Relaxed structures: Cd4ZnSSe4

One point defect at a time was put into Cd4ZnSSe4: S-on-Se antisite (site 1 of 4); Cd vacancy (site 4 of 4); S interstitial. The perfect cell has 30 atoms. Its lattice was held, and the atoms relaxed.

Cd4ZnSSe4 (R3m), relaxed in r2SCAN:
{"group": "R3m", "cell": {"a": 4.225, "c": 52.149}, "sites": [["Cd", "3a", 0, 0, 0.0033], ["Cd", "3a", 0, 0, 0.1976], ["Cd", "3a", 0, 0, 0.4008], ["Cd", "3a", 0, 0, 0.6005], ["S", "3a", 0, 0, 0.052], ["Se", "3a", 0, 0, 0.2483], ["Se", "3a", 0, 0, 0.4518], ["Se", "3a", 0, 0, 0.6512], ["Se", "3a", 0, 0, 0.8457], ["Zn", "3a", 0, 0, 0.7987]]}

A neutral S-on-Se antisite (site 1 of 4) in Cd4ZnSSe4 (R3m), 30-atom cell, relaxed in r2SCAN:
30
Lattice="0 -7.3186 0 -6.3381 -3.6593 0 0 2.4395 -17.383" pbc="T T T"
Cd -6.279 -8.505 -17.251
Cd -4.225 -4.946 -17.251
Cd -2.172 -1.186 -17.251
S -6.329 -8.534 -14.703
S -4.225 -4.888 -14.703
S -2.122 -1.215 -14.703
Cd -2.107 -6.096 -13.883
Cd -4.225 -2.446 -13.879
Cd -0.006 -2.436 -13.883
Se -2.111 -6.098 -11.216
Se -4.225 -2.442 -11.211
Se -0.002 -2.439 -11.216
Zn -4.225 -7.317 -10.499
Zn -2.112 -3.66 -10.494
Zn -0.001 -0.001 -10.494
Se -4.225 -7.311 -8.042
Se -2.106 -3.663 -8.038
Se -0.007 -0.004 -8.038
Cd -6.328 -8.543 -7.057
Cd -4.225 -4.869 -7.057
Cd -2.123 -1.225 -7.057
Se -6.318 -8.549 -4.406
Se -4.225 -4.857 -4.406
Se -2.132 -1.231 -4.406
Cd -2.113 -6.099 -3.449
Cd 0 -2.439 -3.449
Cd -4.225 -2.44 -3.344
Se -2.112 -6.099 -0.802
S -4.225 -2.439 -0.793
Se 0 -2.44 -0.802

A neutral S-on-Se antisite (site 1 of 4) in Cd4ZnSSe4 (R3m), 30-atom cell, relaxed in PBEsol:
30
Lattice="0 -7.2626 0 -6.2896 -3.6313 0 0 2.4209 -17.2268" pbc="T T T"
Cd -6.23 -8.439 -17.095
Cd -4.193 -4.91 -17.096
Cd -2.156 -1.177 -17.095
S -6.281 -8.469 -14.57
S -4.193 -4.85 -14.571
S -2.105 -1.206 -14.57
Cd -2.091 -6.049 -13.765
Cd -4.193 -2.427 -13.762
Cd -0.006 -2.418 -13.765
Se -2.095 -6.051 -11.119
Se -4.193 -2.423 -11.114
Se -0.002 -2.42 -11.119
Zn -4.193 -7.261 -10.412
Zn -2.095 -3.632 -10.406
Zn -0.001 0 -10.406
Se -4.193 -7.254 -7.967
Se -2.089 -3.635 -7.962
Se -0.007 -0.004 -7.962
Cd -6.279 -8.478 -6.99
Cd -4.193 -4.831 -6.99
Cd -2.107 -1.215 -6.99
Se -6.269 -8.485 -4.362
Se -4.193 -4.819 -4.362
Se -2.117 -1.222 -4.362
Cd -2.096 -6.052 -3.417
Cd 0 -2.421 -3.417
Cd -4.193 -2.421 -3.309
Se -2.096 -6.053 -0.792
S -4.193 -2.421 -0.782
Se 0 -2.421 -0.792

A neutral Cd vacancy (site 4 of 4) in Cd4ZnSSe4 (R3m), 30-atom cell, spin-polarized, relaxed in r2SCAN:
29
Lattice="0 -7.3186 0 -6.3381 -3.6593 0 0 2.4395 -17.383" pbc="T T T"
Cd -4.239 -4.886 -17.089
Cd 0 -4.867 -17.089
Cd -2.099 -1.226 -17.089
S -4.252 -4.894 -14.614
S 0 -4.849 -14.614
S -2.086 -1.235 -14.614
Cd -2.113 -6.098 -14.002
Cd -4.225 -2.439 -14.002
Se -2.113 -6.099 -11.258
Se -4.225 -2.44 -11.258
Se 0 -2.439 -11.117
Zn -4.183 -7.343 -10.566
Zn -2.155 -3.684 -10.566
Zn 0 0.05 -10.566
Se -4.234 -7.314 -8.083
Se -2.104 -3.655 -8.083
Se 0 -0.008 -8.083
Cd -4.222 -4.877 -7.091
Cd 0 -4.882 -7.086
Cd -2.116 -1.218 -7.091
Se -4.223 -4.878 -4.444
Se 0 -4.882 -4.438
Se -2.115 -1.218 -4.444
Cd -2.115 -6.1 -3.417
Cd -4.224 -2.441 -3.417
Cd 0 -2.438 -3.425
Se -2.117 -6.102 -0.786
Se -4.221 -2.443 -0.786
Se 0 -2.435 -0.792

A neutral Cd vacancy (site 4 of 4) in Cd4ZnSSe4 (R3m), 30-atom cell, spin-polarized, relaxed in PBEsol:
29
Lattice="0 -7.2626 0 -6.2896 -3.6313 0 0 2.4209 -17.2268" pbc="T T T"
Cd -4.197 -4.844 -16.924
Cd 0 -4.839 -16.923
Cd -2.093 -1.213 -16.924
S -4.216 -4.854 -14.468
S 0 -4.815 -14.468
S -2.073 -1.223 -14.468
Cd -2.097 -6.052 -13.848
Cd -4.193 -2.42 -13.848
Se 0 -2.42 -11.159
Se -2.097 -6.051 -11.138
Se -4.193 -2.42 -11.138
Zn -4.212 -7.251 -10.499
Zn -2.078 -3.62 -10.499
Zn 0 -0.02 -10.5
Se -4.197 -7.261 -8.012
Se -2.092 -3.63 -8.012
Se 0 -0.004 -8.012
Cd -4.194 -4.842 -7.032
Cd 0 -4.841 -7.029
Cd -2.095 -1.211 -7.032
Se -4.192 -4.841 -4.398
Se 0 -4.845 -4.395
Se -2.098 -1.21 -4.398
Cd -2.098 -6.053 -3.381
Cd -4.192 -2.422 -3.381
Cd 0 -2.421 -3.385
Se -2.095 -6.052 -0.768
Se -4.194 -2.421 -0.768
Se 0 -2.422 -0.771

A neutral S interstitial in Cd4ZnSSe4 (R3m), 30-atom cell, relaxed in r2SCAN:
31
Lattice="0 -7.3186 0 -6.3381 -3.6593 0 0 2.4395 -17.383" pbc="T T T"
Cd -6.318 -8.451 -17.12
Cd -4.272 -4.927 -17.098
Cd -2.11 -1.22 -17.092
S -6.254 -8.566 -14.607
S -4.148 -4.938 -14.583
S -2.032 -1.276 -14.578
Cd -2.017 -6.148 -13.863
Cd -4.16 -2.488 -13.857
Cd -6.254 -6.146 -13.82
Se -6.155 -6.239 -11.197
Se -1.908 -6.206 -11.226
Se -4.087 -2.533 -11.219
Zn -1.979 -3.754 -10.62
Zn -3.993 -7.411 -10.535
Zn -6.159 -3.825 -10.532
Se -1.966 -3.767 -8.203
Se -3.864 -7.43 -8.1
Se -6.083 -3.936 -8.099
Cd -6.005 -8.746 -7.581
Cd -3.934 -5.045 -7.012
Cd -1.833 -1.427 -7.007
Se -0.839 -4.379 -5.413
Se -4.325 -4.891 -4.375
Se -2.126 -1.108 -4.373
S -6.313 -8.528 -3.365
Cd -4.117 -2.48 -3.407
Cd -2.28 -6.082 -3.228
Cd -0.077 -2.272 -3.199
Se -4.181 -2.452 -0.735
Se -2.174 -6.111 -0.606
Se -0.01 -2.373 -0.582

A neutral S interstitial in Cd4ZnSSe4 (R3m), 30-atom cell, relaxed in PBEsol:
31
Lattice="0 -7.2626 0 -6.2896 -3.6313 0 0 2.4209 -17.2268" pbc="T T T"
Cd -6.271 -8.376 -16.962
Cd -4.24 -4.884 -16.942
Cd -2.106 -1.201 -16.943
S -6.209 -8.498 -14.471
S -4.119 -4.898 -14.448
S -2.02 -1.263 -14.448
Cd -6.211 -6.096 -13.702
Cd -2.004 -6.099 -13.743
Cd -4.13 -2.467 -13.737
Se -6.112 -6.193 -11.096
Se -1.9 -6.162 -11.125
Se -4.059 -2.518 -11.116
Zn -1.963 -3.73 -10.536
Zn -3.973 -7.36 -10.441
Zn -6.117 -3.792 -10.443
Se -1.954 -3.757 -8.124
Se -3.832 -7.39 -8.019
Se -6.036 -3.922 -8.022
Cd -5.955 -8.698 -7.493
Cd -3.908 -5.024 -6.943
Cd -1.815 -1.435 -6.937
Se -0.868 -4.307 -5.386
Se -4.267 -4.852 -4.332
Se -2.084 -1.106 -4.329
Cd -4.087 -2.445 -3.395
S -6.264 -8.448 -3.337
Cd -2.237 -6.04 -3.202
Cd -0.047 -2.253 -3.161
Se -4.158 -2.423 -0.742
Se -2.159 -6.057 -0.599
Se -0.013 -2.348 -0.567
